SnAsO3 (Fm-3m)

This crystal was derived from PbBiO3 (Fm-3m; itself made from BaBiO3 by substitution) by replacing Bi by Sb, then replacing Sb by As, then replacing Pb by Sn.

Method
The geometry is from PBEsol (GPAW, 800 eV cutoff) under symmetry constraints. Single-point runs followed with the hybrid HSE06 (VASP) and SCAN (VASP). Values from the machine-learned potential SevenNet-l3i5 follow a separate relaxation.

Computing times, on virtual CPUs of a shared server
Method | k-points | One run
PBEsol (GPAW) | 6×6×6 | 98 s on 2 CPUs
SCAN (VASP) | 6×6×6 | not given
HSE06 (VASP) | 3×3×3 | not given
SevenNet-l3i5 | n/a | 1.2 s on 1 CPU
One run is the wall time to compute the 10-atom cell from scratch, at fixed geometry with those k-points, plus any analysis of its bands, orbitals and charges, which differs between methods.

A machine-learned potential finds that this structure, once disturbed, distorts and gains at least 229 meV per atom. In PBEsol, the valence edge lies off the points of symmetry and was only roughly located, which at times puts the hole mass 10% or more off.

Structure
data_SnAsO3
_symmetry_space_group_name_H-M 'Fm-3m'
_symmetry_Int_Tables_number 225
_cell_length_a 7.87
_cell_length_b 7.87
_cell_length_c 7.87
_cell_angle_alpha 90
_cell_angle_beta 90
_cell_angle_gamma 90
loop_
_atom_site_label
_atom_site_fract_x
_atom_site_fract_y
_atom_site_fract_z
O1 0 0 0.2377
Sn1 0.25 0.25 0.25
As1 0 0 0.5
As2 0 0 0

As has 6 O at 1.87 to 2.06 Å.

Stability
At 0 K, SevenNet-l3i5 finds it unstable, with imaginary vibration at the zone centre (down to 229i cm⁻¹).

Properties
Property | Method and value
Band gap (eV) | PBEsol gives 0.48, HSE06 gives 1.22, SCAN gives 0.58
Formation energy (eV/atom) | PBEsol gives −0.991, SevenNet-l3i5 gives −0.883
Volume per atom (Å³) | PBEsol gives 12.19, SevenNet-l3i5 gives 12.74
Harmonic-mean electron mass (m_e) | PBEsol gives 0.241, SCAN gives 0.228
Harmonic-mean hole mass (m_e) | PBEsol gives 0.88, SCAN gives 1.01

In PBEsol the gap is indirect; the valence edge is mainly O p and As s; the conduction edge is mainly As s, As p and O p.